Cubic LaYGaIn from first principles

This crystal was built from LaYGaAl (F-43m) by replacing Al by In.

How was it computed?
The geometry is from r2SCAN (our DFT code, 500 eV cutoff) under symmetry constraints. Values from the hybrid HSE06 (our DFT code) follow a separate relaxation.

Computing times, on virtual CPUs of a shared AMD EPYC server
Method | k-points | One run
r2SCAN (our DFT code) | 9×9×9 | 28 s on 1 CPU
r2SCAN+D3(BJ) (our DFT code) | 9×9×9 | 20 s on 1 CPU
OFR2 (VASP) | 9×9×9 | not given
HSE06 (our DFT code) | 7×7×7 | 32 s on 4 CPUs
HSE12 (our DFT code) | 7×7×7 | 71 s on 4 CPUs
One run is the wall time to compute the 4-atom cell from scratch, at fixed geometry with those k-points, plus any analysis of its bands, orbitals and charges, which differs between methods.

The plasma energy is the unscreened one, from the bands' slopes on the Fermi surface, which was sampled on a fine grid of its own, and not on the k-mesh. It is not the plasmon's energy, which is shifted by transitions between bands. Among metals that have been measured, Drude fits to optical data mostly come within 10% of such values for simple and noble metals. They are up to about 40% lower for transition metals and their compounds, and lower still for strongly correlated ones. The resistivity is only the part that phonons cause in a perfect, ordered crystal, by the Boltzmann equation with harmonic phonons and no thermal expansion. In tests, half of 74 compounds measured 1.1 to 2 times r2SCAN's value, or 1.2 to 2.1 times PBEsol's, in part from their defects. A quarter measured more, carbides often several times as much, and a few about a third less than was computed. HSE06 tends to make a metal's bands too wide and its moments too large, so a GGA is often nearer to measurement.

What does the calculation predict?
Property | r2SCAN | HSE06
Formation energy (eV/atom) | −0.608 | −0.608
Volume per atom (Å³) | 26.84 | 26.89
Resistivity from phonons at 300 K (mean over directions), in μΩ cm | 32.2 | n/a
Drude plasma energy (mean over directions), in eV | 3.88 | n/a

It has no band gap in r2SCAN. It has none in HSE06 or HSE12 either.

What is known of its stability?
At 0 K, r2SCAN finds no imaginary vibration in a supercell of 32 atoms.

Where are the atoms?
data_LaYGaIn
_symmetry_space_group_name_H-M 'F-43m'
_symmetry_Int_Tables_number 216
_cell_length_a 7.544
_cell_length_b 7.544
_cell_length_c 7.544
_cell_angle_alpha 90
_cell_angle_beta 90
_cell_angle_gamma 90
loop_
_atom_site_label
_atom_site_fract_x
_atom_site_fract_y
_atom_site_fract_z
In1 0.25 0.25 0.75
Ga1 0.25 0.25 0.25
Y1 0 0 0.5
La1 0 0 0